Relaxed structures: ScTiCu

In ScTiCu, every Cu atom was replaced by Zn, Rh or Ag. Each began in the structure of ScTiCu, and the atoms and the lattice relaxed within its symmetry.

ScTiCu (P4/nmm), relaxed in BEEF-vdW (VASP):
{"group": "P4/nmm", "origin": 2, "cell": {"a": 3.072, "c": 11.187}, "sites": [["Cu", "2c", 0.25, 0.25, 0.2806], ["Sc", "2c", 0.25, 0.25, 0.8876], ["Ti", "2c", 0.25, 0.25, 0.5785]]}

ScTiCu (P4/nmm), relaxed in r2SCAN+SOC (our DFT code):
{"group": "P4/nmm", "origin": 2, "cell": {"a": 3.086, "c": 10.937}, "sites": [["Cu", "2c", 0.25, 0.25, 0.2855], ["Sc", "2c", 0.25, 0.25, 0.8808], ["Ti", "2c", 0.25, 0.25, 0.5795]]}

ScTiCu (P4/nmm), relaxed in HSE06 (our DFT code):
{"group": "P4/nmm", "origin": 2, "cell": {"a": 3.063, "c": 11.209}, "sites": [["Cu", "2c", 0.25, 0.25, 0.2809], ["Sc", "2c", 0.25, 0.25, 0.8839], ["Ti", "2c", 0.25, 0.25, 0.5779]]}

ScTiCu (P4/nmm), relaxed in HISS (our DFT code):
{"group": "P4/nmm", "origin": 2, "cell": {"a": 3.064, "c": 11.191}, "sites": [["Cu", "2c", 0.25, 0.25, 0.2821], ["Sc", "2c", 0.25, 0.25, 0.8826], ["Ti", "2c", 0.25, 0.25, 0.5778]]}

ScTiCu (P4/nmm), relaxed in LDA (SIESTA):
{"group": "P4/nmm", "origin": 2, "cell": {"a": 2.985, "c": 10.808}, "sites": [["Cu", "2c", 0.25, 0.25, 0.2839], ["Sc", "2c", 0.25, 0.25, 0.8846], ["Ti", "2c", 0.25, 0.25, 0.5794]]}

ScTiZn (P4/nmm), relaxed in PBEsol (our DFT code):
{"group": "P4/nmm", "origin": 2, "cell": {"a": 3.095, "c": 11.102}, "sites": [["Sc", "2c", 0.25, 0.25, 0.8896], ["Ti", "2c", 0.25, 0.25, 0.5766], ["Zn", "2c", 0.25, 0.25, 0.2779]]}

ScTiZn (P4/nmm), relaxed in BEEF-vdW (VASP):
{"group": "P4/nmm", "origin": 2, "cell": {"a": 3.132, "c": 11.346}, "sites": [["Sc", "2c", 0.25, 0.25, 0.892], ["Ti", "2c", 0.25, 0.25, 0.5758], ["Zn", "2c", 0.25, 0.25, 0.2762]]}

ScTiZn (P4/nmm), relaxed in r2SCAN+SOC (our DFT code):
{"group": "P4/nmm", "origin": 2, "cell": {"a": 3.129, "c": 11.199}, "sites": [["Sc", "2c", 0.25, 0.25, 0.887], ["Ti", "2c", 0.25, 0.25, 0.5763], ["Zn", "2c", 0.25, 0.25, 0.28]]}

ScTiZn (P4/nmm), relaxed in HSE06 (our DFT code):
{"group": "P4/nmm", "origin": 2, "cell": {"a": 3.119, "c": 11.357}, "sites": [["Sc", "2c", 0.25, 0.25, 0.888], ["Ti", "2c", 0.25, 0.25, 0.5747], ["Zn", "2c", 0.25, 0.25, 0.279]]}

ScTiZn (P4/nmm), relaxed in HISS (our DFT code):
{"group": "P4/nmm", "origin": 2, "cell": {"a": 3.11, "c": 11.332}, "sites": [["Sc", "2c", 0.25, 0.25, 0.8869], ["Ti", "2c", 0.25, 0.25, 0.5743], ["Zn", "2c", 0.25, 0.25, 0.2803]]}

ScTiZn (P4/nmm), relaxed in LDA (SIESTA):
{"group": "P4/nmm", "origin": 2, "cell": {"a": 3.048, "c": 10.924}, "sites": [["Sc", "2c", 0.25, 0.25, 0.8893], ["Ti", "2c", 0.25, 0.25, 0.5767], ["Zn", "2c", 0.25, 0.25, 0.2784]]}

ScTiRh (P4/nmm), relaxed in r2SCAN+SOC (our DFT code):
{"group": "P4/nmm", "origin": 2, "cell": {"a": 3.064, "c": 11.318}, "sites": [["Rh", "2c", 0.25, 0.25, 0.2835], ["Sc", "2c", 0.25, 0.25, 0.8689], ["Ti", "2c", 0.25, 0.25, 0.5787]]}

ScTiRh (P4/nmm), relaxed in LDA (SIESTA):
{"group": "P4/nmm", "origin": 2, "cell": {"a": 3.016, "c": 10.999}, "sites": [["Rh", "2c", 0.25, 0.25, 0.2835], ["Sc", "2c", 0.25, 0.25, 0.873], ["Ti", "2c", 0.25, 0.25, 0.5781]]}

ScTiAg (P4/nmm), relaxed in PBEsol (our DFT code):
{"group": "P4/nmm", "origin": 2, "cell": {"a": 3.044, "c": 12.009}, "sites": [["Ag", "2c", 0.25, 0.25, 0.2746], ["Sc", "2c", 0.25, 0.25, 0.8982], ["Ti", "2c", 0.25, 0.25, 0.5721]]}

ScTiAg (P4/nmm), relaxed in BEEF-vdW (VASP):
{"group": "P4/nmm", "origin": 2, "cell": {"a": 3.084, "c": 12.372}, "sites": [["Ag", "2c", 0.25, 0.25, 0.2719], ["Sc", "2c", 0.25, 0.25, 0.9022], ["Ti", "2c", 0.25, 0.25, 0.5706]]}

ScTiAg (P4/nmm), relaxed in r2SCAN+SOC (our DFT code):
{"group": "P4/nmm", "origin": 2, "cell": {"a": 3.076, "c": 12.158}, "sites": [["Ag", "2c", 0.25, 0.25, 0.2753], ["Sc", "2c", 0.25, 0.25, 0.8967], ["Ti", "2c", 0.25, 0.25, 0.5717]]}

ScTiAg (P4/nmm), relaxed in HSE06 (our DFT code):
{"group": "P4/nmm", "origin": 2, "cell": {"a": 3.064, "c": 12.339}, "sites": [["Ag", "2c", 0.25, 0.25, 0.2742], ["Sc", "2c", 0.25, 0.25, 0.898], ["Ti", "2c", 0.25, 0.25, 0.5701]]}

ScTiAg (P4/nmm), relaxed in HISS (our DFT code):
{"group": "P4/nmm", "origin": 2, "cell": {"a": 3.055, "c": 12.388}, "sites": [["Ag", "2c", 0.25, 0.25, 0.275], ["Sc", "2c", 0.25, 0.25, 0.8974], ["Ti", "2c", 0.25, 0.25, 0.5694]]}

ScTiAg (P4/nmm), relaxed in LDA (SIESTA):
{"group": "P4/nmm", "origin": 2, "cell": {"a": 3.015, "c": 11.758}, "sites": [["Ag", "2c", 0.25, 0.25, 0.2752], ["Sc", "2c", 0.25, 0.25, 0.898], ["Ti", "2c", 0.25, 0.25, 0.5723]]}

ScTiRh (P4/nmm), held on the lattice of ScTiCu, relaxed in r2SCAN (our DFT code):
{"group": "P4/nmm", "origin": 2, "cell": {"a": 3.086, "c": 10.938}, "sites": [["Rh", "2c", 0.25, 0.25, 0.2815], ["Sc", "2c", 0.25, 0.25, 0.8726], ["Ti", "2c", 0.25, 0.25, 0.5787]]}

ScTiRh (P4/nmm), held on the lattice of ScTiCu, relaxed in PBEsol (our DFT code):
{"group": "P4/nmm", "origin": 2, "cell": {"a": 3.037, "c": 10.934}, "sites": [["Rh", "2c", 0.25, 0.25, 0.2821], ["Sc", "2c", 0.25, 0.25, 0.8749], ["Ti", "2c", 0.25, 0.25, 0.5787]]}

ScTiRh (P4/nmm), held on the lattice of ScTiCu, relaxed in BEEF-vdW (VASP):
{"group": "P4/nmm", "origin": 2, "cell": {"a": 3.072, "c": 11.185}, "sites": [["Rh", "2c", 0.25, 0.25, 0.2815], ["Sc", "2c", 0.25, 0.25, 0.8753], ["Ti", "2c", 0.25, 0.25, 0.5785]]}

ScTiRh (P4/nmm), held on the lattice of ScTiCu, relaxed in r2SCAN+SOC (our DFT code):
{"group": "P4/nmm", "origin": 2, "cell": {"a": 3.086, "c": 10.936}, "sites": [["Rh", "2c", 0.25, 0.25, 0.2815], ["Sc", "2c", 0.25, 0.25, 0.8729], ["Ti", "2c", 0.25, 0.25, 0.5788]]}

ScTiRh (P4/nmm), held on the lattice of ScTiCu, relaxed in HSE06 (our DFT code):
{"group": "P4/nmm", "origin": 2, "cell": {"a": 3.064, "c": 11.205}, "sites": [["Rh", "2c", 0.25, 0.25, 0.2812], ["Sc", "2c", 0.25, 0.25, 0.868], ["Ti", "2c", 0.25, 0.25, 0.578]]}

ScTiRh (P4/nmm), held on the lattice of ScTiCu, relaxed in HISS (our DFT code):
{"group": "P4/nmm", "origin": 2, "cell": {"a": 3.064, "c": 11.191}, "sites": [["Rh", "2c", 0.25, 0.25, 0.2811], ["Sc", "2c", 0.25, 0.25, 0.8675], ["Ti", "2c", 0.25, 0.25, 0.5778]]}

ScTiRh (P4/nmm), held on the lattice of ScTiCu, relaxed in LDA (SIESTA):
{"group": "P4/nmm", "origin": 2, "cell": {"a": 2.986, "c": 10.807}, "sites": [["Rh", "2c", 0.25, 0.25, 0.2809], ["Sc", "2c", 0.25, 0.25, 0.8791], ["Ti", "2c", 0.25, 0.25, 0.5789]]}
